Relaxed structures: WB

In WB, every W atom was replaced by Nb, Mo or Ta. Each began in the structure of WB, and the atoms and the lattice relaxed within its symmetry.

WB (Cmcm), relaxed in RPBE (VASP):
{"group": "Cmcm", "cell": {"a": 3.194, "b": 8.54, "c": 3.119}, "sites": [["B", "4c", 0, 0.4388, 0.25], ["W", "4c", 0, 0.1446, 0.25]]}

NbB (Cmcm), relaxed in RPBE (VASP):
{"group": "Cmcm", "cell": {"a": 3.317, "b": 8.79, "c": 3.184}, "sites": [["B", "4c", 0, 0.4416, 0.25], ["Nb", "4c", 0, 0.1451, 0.25]]}

MoB (Cmcm), relaxed in RPBE (VASP):
{"group": "Cmcm", "cell": {"a": 3.173, "b": 8.566, "c": 3.103}, "sites": [["B", "4c", 0, 0.4403, 0.25], ["Mo", "4c", 0, 0.1443, 0.25]]}

TaB (Cmcm), relaxed in RPBE (VASP):
{"group": "Cmcm", "cell": {"a": 3.31, "b": 8.761, "c": 3.18}, "sites": [["B", "4c", 0, 0.4403, 0.25], ["Ta", "4c", 0, 0.1454, 0.25]]}

NbB (Cmcm), held on the lattice of WB, relaxed in PBEsol (our DFT code):
{"group": "Cmcm", "cell": {"a": 3.152, "b": 8.444, "c": 3.084}, "sites": [["B", "4c", 0, 0.4408, 0.25], ["Nb", "4c", 0, 0.1464, 0.25]]}

NbB (Cmcm), held on the lattice of WB, relaxed in RPBE (VASP):
{"group": "Cmcm", "cell": {"a": 3.194, "b": 8.54, "c": 3.119}, "sites": [["B", "4c", 0, 0.4408, 0.25], ["Nb", "4c", 0, 0.1461, 0.25]]}

NbB (Cmcm), held on the lattice of WB, relaxed in r2SCAN (our DFT code):
{"group": "Cmcm", "cell": {"a": 3.161, "b": 8.456, "c": 3.096}, "sites": [["B", "4c", 0, 0.4408, 0.25], ["Nb", "4c", 0, 0.1463, 0.25]]}
